Relaxed structures: TaPd

A uniaxial stress strained TaPd along [100]. Positive strain is tensile. The atoms and the rest of the lattice relaxed, so that the only stress is the imposed one.

TaPd (P4/nmm), relaxed in BLYP (VASP):
{"group": "P4/nmm", "origin": 2, "cell": {"a": 3.362, "c": 6.199}, "sites": [["Pd", "2c", 0.25, 0.25, 0.3654], ["Ta", "2c", 0.25, 0.25, 0.8583]]}

TaPd (P4/nmm), -1.6% uniaxial strain along [100], relaxed in r2SCAN (our DFT code):
{"group": "Pmmn", "origin": 2, "cell": {"a": 3.235, "b": 3.322, "c": 6.086}, "sites": [["Pd", "2b", 0.25, 0.75, 0.6308], ["Ta", "2b", 0.25, 0.75, 0.1446]]}

TaPd (P4/nmm), -1.6% uniaxial strain along [100], relaxed in PBEsol (our DFT code):
{"group": "Pmmn", "origin": 2, "cell": {"a": 3.226, "b": 3.314, "c": 6.013}, "sites": [["Pd", "2b", 0.25, 0.75, 0.63], ["Ta", "2b", 0.25, 0.75, 0.1444]]}

TaPd (P4/nmm), -1.6% uniaxial strain along [100], relaxed in MS-B86bl (VASP):
{"group": "Pmmn", "origin": 2, "cell": {"a": 3.232, "b": 3.319, "c": 6.047}, "sites": [["Pd", "2b", 0.25, 0.75, 0.6308], ["Ta", "2b", 0.25, 0.75, 0.144]]}

TaPd (P4/nmm), -1.6% uniaxial strain along [100], relaxed in SCAN (VASP):
{"group": "Pmmn", "origin": 2, "cell": {"a": 3.22, "b": 3.309, "c": 6.043}, "sites": [["Pd", "2b", 0.25, 0.75, 0.6333], ["Ta", "2b", 0.25, 0.75, 0.1438]]}

TaPd (P4/nmm), -1.6% uniaxial strain along [100], relaxed in HSE06 (our DFT code):
{"group": "Pmmn", "origin": 2, "cell": {"a": 3.225, "b": 3.304, "c": 6.117}, "sites": [["Pd", "2b", 0.25, 0.75, 0.631], ["Ta", "2b", 0.25, 0.75, 0.1456]]}

TaPd (P4/nmm), -1.6% uniaxial strain along [100], relaxed in HISS (our DFT code):
{"group": "Pmmn", "origin": 2, "cell": {"a": 3.212, "b": 3.288, "c": 6.131}, "sites": [["Pd", "2b", 0.25, 0.75, 0.6311], ["Ta", "2b", 0.25, 0.75, 0.1458]]}

TaPd (P4/nmm), -0.8% uniaxial strain along [100], relaxed in r2SCAN (our DFT code):
{"group": "Pmmn", "origin": 2, "cell": {"a": 3.261, "b": 3.305, "c": 6.075}, "sites": [["Pd", "2b", 0.25, 0.75, 0.6307], ["Ta", "2b", 0.25, 0.75, 0.1445]]}

TaPd (P4/nmm), -0.8% uniaxial strain along [100], relaxed in PBEsol (our DFT code):
{"group": "Pmmn", "origin": 2, "cell": {"a": 3.252, "b": 3.296, "c": 6.005}, "sites": [["Pd", "2b", 0.25, 0.75, 0.6299], ["Ta", "2b", 0.25, 0.75, 0.1443]]}

TaPd (P4/nmm), -0.8% uniaxial strain along [100], relaxed in MS-B86bl (VASP):
{"group": "Pmmn", "origin": 2, "cell": {"a": 3.258, "b": 3.302, "c": 6.037}, "sites": [["Pd", "2b", 0.25, 0.75, 0.6308], ["Ta", "2b", 0.25, 0.75, 0.1439]]}

TaPd (P4/nmm), -0.8% uniaxial strain along [100], relaxed in SCAN (VASP):
{"group": "Pmmn", "origin": 2, "cell": {"a": 3.247, "b": 3.292, "c": 6.033}, "sites": [["Pd", "2b", 0.25, 0.75, 0.6333], ["Ta", "2b", 0.25, 0.75, 0.1437]]}

TaPd (P4/nmm), -0.8% uniaxial strain along [100], relaxed in HSE06 (our DFT code):
{"group": "Pmmn", "origin": 2, "cell": {"a": 3.251, "b": 3.29, "c": 6.104}, "sites": [["Pd", "2b", 0.25, 0.75, 0.631], ["Ta", "2b", 0.25, 0.75, 0.1458]]}

TaPd (P4/nmm), -0.8% uniaxial strain along [100], relaxed in HISS (our DFT code):
{"group": "Pmmn", "origin": 2, "cell": {"a": 3.238, "b": 3.276, "c": 6.116}, "sites": [["Pd", "2b", 0.25, 0.75, 0.631], ["Ta", "2b", 0.25, 0.75, 0.1459]]}

TaPd (P4/nmm), +0.8% uniaxial strain along [100], relaxed in r2SCAN (our DFT code):
{"group": "Pmmn", "origin": 2, "cell": {"a": 3.27, "b": 3.314, "c": 6.056}, "sites": [["Pd", "2b", 0.25, 0.75, 0.6307], ["Ta", "2b", 0.25, 0.75, 0.1446]]}

TaPd (P4/nmm), +0.8% uniaxial strain along [100], relaxed in PBEsol (our DFT code):
{"group": "Pmmn", "origin": 2, "cell": {"a": 3.261, "b": 3.304, "c": 5.988}, "sites": [["Pd", "2b", 0.25, 0.75, 0.6299], ["Ta", "2b", 0.25, 0.75, 0.1444]]}

TaPd (P4/nmm), +0.8% uniaxial strain along [100], relaxed in MS-B86bl (VASP):
{"group": "Pmmn", "origin": 2, "cell": {"a": 3.268, "b": 3.311, "c": 6.018}, "sites": [["Pd", "2b", 0.25, 0.75, 0.6307], ["Ta", "2b", 0.25, 0.75, 0.144]]}

TaPd (P4/nmm), +0.8% uniaxial strain along [100], relaxed in SCAN (VASP):
{"group": "Pmmn", "origin": 2, "cell": {"a": 3.255, "b": 3.299, "c": 6.016}, "sites": [["Pd", "2b", 0.25, 0.75, 0.6332], ["Ta", "2b", 0.25, 0.75, 0.1439]]}

TaPd (P4/nmm), +0.8% uniaxial strain along [100], relaxed in HSE06 (our DFT code):
{"group": "Pmmn", "origin": 2, "cell": {"a": 3.264, "b": 3.304, "c": 6.076}, "sites": [["Pd", "2b", 0.25, 0.75, 0.6308], ["Ta", "2b", 0.25, 0.75, 0.146]]}

TaPd (P4/nmm), +0.8% uniaxial strain along [100], relaxed in HISS (our DFT code):
{"group": "Pmmn", "origin": 2, "cell": {"a": 3.252, "b": 3.29, "c": 6.086}, "sites": [["Pd", "2b", 0.25, 0.75, 0.6308], ["Ta", "2b", 0.25, 0.75, 0.1462]]}

TaPd (P4/nmm), +1.6% uniaxial strain along [100], relaxed in r2SCAN (our DFT code):
{"group": "Pmmn", "origin": 2, "cell": {"a": 3.255, "b": 3.34, "c": 6.045}, "sites": [["Pd", "2b", 0.25, 0.75, 0.6306], ["Ta", "2b", 0.25, 0.75, 0.1448]]}

TaPd (P4/nmm), +1.6% uniaxial strain along [100], relaxed in PBEsol (our DFT code):
{"group": "Pmmn", "origin": 2, "cell": {"a": 3.244, "b": 3.331, "c": 5.979}, "sites": [["Pd", "2b", 0.25, 0.75, 0.6299], ["Ta", "2b", 0.25, 0.75, 0.1446]]}

TaPd (P4/nmm), +1.6% uniaxial strain along [100], relaxed in BLYP (VASP):
{"group": "Pmmn", "origin": 2, "cell": {"a": 3.325, "b": 3.415, "c": 6.18}, "sites": [["Pd", "2b", 0.25, 0.75, 0.6346], ["Ta", "2b", 0.25, 0.75, 0.1418]]}

TaPd (P4/nmm), +1.6% uniaxial strain along [100], relaxed in MS-B86bl (VASP):
{"group": "Pmmn", "origin": 2, "cell": {"a": 3.252, "b": 3.337, "c": 6.007}, "sites": [["Pd", "2b", 0.25, 0.75, 0.6307], ["Ta", "2b", 0.25, 0.75, 0.1442]]}

TaPd (P4/nmm), +1.6% uniaxial strain along [100], relaxed in SCAN (VASP):
{"group": "Pmmn", "origin": 2, "cell": {"a": 3.238, "b": 3.325, "c": 6.006}, "sites": [["Pd", "2b", 0.25, 0.75, 0.6332], ["Ta", "2b", 0.25, 0.75, 0.1442]]}

TaPd (P4/nmm), +1.6% uniaxial strain along [100], relaxed in HSE06 (our DFT code):
{"group": "Pmmn", "origin": 2, "cell": {"a": 3.252, "b": 3.33, "c": 6.061}, "sites": [["Pd", "2b", 0.25, 0.75, 0.6307], ["Ta", "2b", 0.25, 0.75, 0.146]]}

TaPd (P4/nmm), +1.6% uniaxial strain along [100], relaxed in HISS (our DFT code):
{"group": "Pmmn", "origin": 2, "cell": {"a": 3.24, "b": 3.316, "c": 6.07}, "sites": [["Pd", "2b", 0.25, 0.75, 0.6307], ["Ta", "2b", 0.25, 0.75, 0.1462]]}

TaPd (P4/nmm), +1.6% uniaxial strain along [100], other dimensions held, relaxed in r2SCAN (our DFT code):
{"group": "Pmmn", "origin": 2, "cell": {"a": 3.288, "b": 3.34, "c": 6.065}, "sites": [["Pd", "2b", 0.25, 0.75, 0.6311], ["Ta", "2b", 0.25, 0.75, 0.1447]]}

TaPd (P4/nmm), +1.6% uniaxial strain along [100], other dimensions held, relaxed in PBEsol (our DFT code):
{"group": "Pmmn", "origin": 2, "cell": {"a": 3.278, "b": 3.331, "c": 5.997}, "sites": [["Pd", "2b", 0.25, 0.75, 0.6303], ["Ta", "2b", 0.25, 0.75, 0.1446]]}

TaPd (P4/nmm), +1.6% uniaxial strain along [100], other dimensions held, relaxed in MS-B86bl (VASP):
{"group": "Pmmn", "origin": 2, "cell": {"a": 3.285, "b": 3.337, "c": 6.027}, "sites": [["Pd", "2b", 0.25, 0.75, 0.6312], ["Ta", "2b", 0.25, 0.75, 0.1442]]}

TaPd (P4/nmm), +1.6% uniaxial strain along [100], other dimensions held, relaxed in SCAN (VASP):
{"group": "Pmmn", "origin": 2, "cell": {"a": 3.273, "b": 3.325, "c": 6.025}, "sites": [["Pd", "2b", 0.25, 0.75, 0.6337], ["Ta", "2b", 0.25, 0.75, 0.144]]}

TaPd (P4/nmm), +1.6% uniaxial strain along [100], other dimensions held, relaxed in HSE06 (our DFT code):
{"group": "Pmmn", "origin": 2, "cell": {"a": 3.277, "b": 3.33, "c": 6.09}, "sites": [["Pd", "2b", 0.25, 0.75, 0.6313], ["Ta", "2b", 0.25, 0.75, 0.1461]]}

TaPd (P4/nmm), +1.6% uniaxial strain along [100], other dimensions held, relaxed in HISS (our DFT code):
{"group": "Pmmn", "origin": 2, "cell": {"a": 3.264, "b": 3.316, "c": 6.101}, "sites": [["Pd", "2b", 0.25, 0.75, 0.6313], ["Ta", "2b", 0.25, 0.75, 0.1462]]}
